Relaxed structures: MoB4

Films of MoB4 with (110) faces were cut to different thicknesses. Each has the bulk's composition, and bare surfaces. The in-plane lattice was held at the bulk's, and all atoms relaxed.

MoB4 (Immm), relaxed in PBEsol (Quantum ESPRESSO):
{"group": "Immm", "cell": {"a": 2.94, "b": 4.949, "c": 5.755}, "sites": [["B", "8l", 0, 0.1893, 0.3459], ["Mo", "2a", 0, 0, 0]]}

The (110) surface of MoB4 (Immm), 5.1 Å film, relaxed in PBEsol (Quantum ESPRESSO):
10
Lattice="4.0699 0.0002 0 -0.0004 4.0699 0 0 0 16.4832" pbc="T T F"
B 0.209 0.986 6.697
B 3.084 3.861 6.697
Mo 1.035 3.035 7.017
B 1.879 0.968 7.297
B 3.102 2.191 7.297
B 0.081 2.766 9.186
B 1.303 3.989 9.186
Mo 2.148 1.922 9.466
B 0.098 1.096 9.786
B 2.974 3.971 9.786

The (110) surface of MoB4 (Immm), 7.6 Å film, relaxed in PBEsol (Quantum ESPRESSO):
15
Lattice="4.0699 0.0002 0 -0.0004 4.0699 0 0 0 19.0102" pbc="T T F"
B 0.216 0.97 6.694
B 3.1 3.854 6.694
Mo 1.046 3.024 7.037
B 1.887 0.944 7.363
B 3.126 2.183 7.363
B 0.043 2.779 9.053
B 1.29 4.027 9.053
Mo 2.122 1.948 9.505
B 0.131 1.116 9.957
B 2.953 3.939 9.957
B 1.118 1.713 11.647
B 2.357 2.952 11.647
Mo 3.198 0.872 11.973
B 1.144 0.042 12.316
B 4.028 2.926 12.316

The (110) surface of MoB4 (Immm), 10.1 Å film, relaxed in PBEsol (Quantum ESPRESSO):
20
Lattice="4.0699 0.0002 0 -0.0004 4.0699 0 0 0 21.5372" pbc="T T F"
B 0.216 0.968 6.685
B 3.101 3.853 6.685
Mo 1.047 3.022 7.044
B 1.888 0.944 7.35
B 3.125 2.182 7.35
B 0.044 2.778 9.049
B 1.292 4.025 9.049
Mo 2.122 1.947 9.519
B 0.144 1.107 9.978
B 2.962 3.926 9.978
B 1.091 1.727 11.559
B 2.342 2.979 11.559
Mo 3.182 0.888 12.019
B 1.191 0.057 12.488
B 4.013 2.88 12.488
B 2.179 0.653 14.187
B 3.417 1.891 14.187
Mo 0.187 3.882 14.493
B 1.018 1.867 14.852
B 2.203 3.052 14.852
